Crystal record: CaPd5Si (P4/mmm)

The starting structure is a calculated one from the Alexandria database (agm005801604).

r2SCAN: meta-GGA DFT (our DFT code), gave the structure
PBEsol: plane-wave DFT (our DFT code), relaxed for itself
PBEsol+SOC: plane-wave DFT (GPAW), at the r2SCAN geometry

Computing times, on virtual CPUs of a shared AMD EPYC server
Method | k-points | One run
r2SCAN (our DFT code) | 9×9×5 | 39 s on 1 CPU
PBEsol (our DFT code) | 9×9×5 | 22 s on 1 CPU
PBEsol+SOC (GPAW) | 9×9×5 | not given
MN12-L (VASP) | 9×9×5 | not given
SCAN (VASP) | 9×9×5 | not given
HSE06 (our DFT code) | 7×7×4 | 38 s on 4 CPUs
HSE12s (our DFT code) | 7×7×4 | 36 s on 4 CPUs
One run is the wall time to compute the 7-atom cell from scratch, at fixed geometry with those k-points, plus any analysis of its bands, orbitals and charges, which differs between methods.

The resistivity is only the part that phonons cause in a perfect, ordered crystal, by the Boltzmann equation with harmonic phonons and no thermal expansion. In tests, half of 74 compounds measured 1.1 to 2 times r2SCAN's value, or 1.2 to 2.1 times PBEsol's, in part from their defects. A quarter measured more, carbides often several times as much, and a few about a third less than was computed. The mean over directions is the inverse of the mean conductivity, and is near a polycrystal's value. The density of states is a broadened average over interpolated bands, and can be 20% or more from the value at the Fermi level itself.

The crystal is tetragonal (P4/mmm). Its primitive cell in fractional coordinates:
a, b, c = 4.001, 4.001, 7.124 Å; α, β, γ = 90°, 90°, 90°
Si 0.5 0.5 0.5
Ca 0 0 0
Pd 0.5 0.5 0
Pd 0 0.5 0.3037
Pd 0 0.5 0.6963
Pd 0.5 0 0.3037
Pd 0.5 0 0.6963

At 0 K, r2SCAN finds no imaginary vibration in a supercell of 126 atoms.

Formation energy (eV/atom): r2SCAN gives −0.644, PBEsol gives −0.622
Volume per atom (Å³): r2SCAN gives 16.29, PBEsol gives 15.92
Resistivity from phonons at 300 K (mean over directions), in μΩ cm: r2SCAN gives 7.67, PBEsol gives 9.67
Bulk modulus (GPa): PBEsol gives 140
Density of states at E_F (states/eV per atom): r2SCAN gives 0.25, PBEsol gives 0.34, PBEsol+SOC gives 0.34
Shear modulus (GPa): PBEsol gives 50

It has no band gap in r2SCAN. It has none in HSE06 or HSE12s either.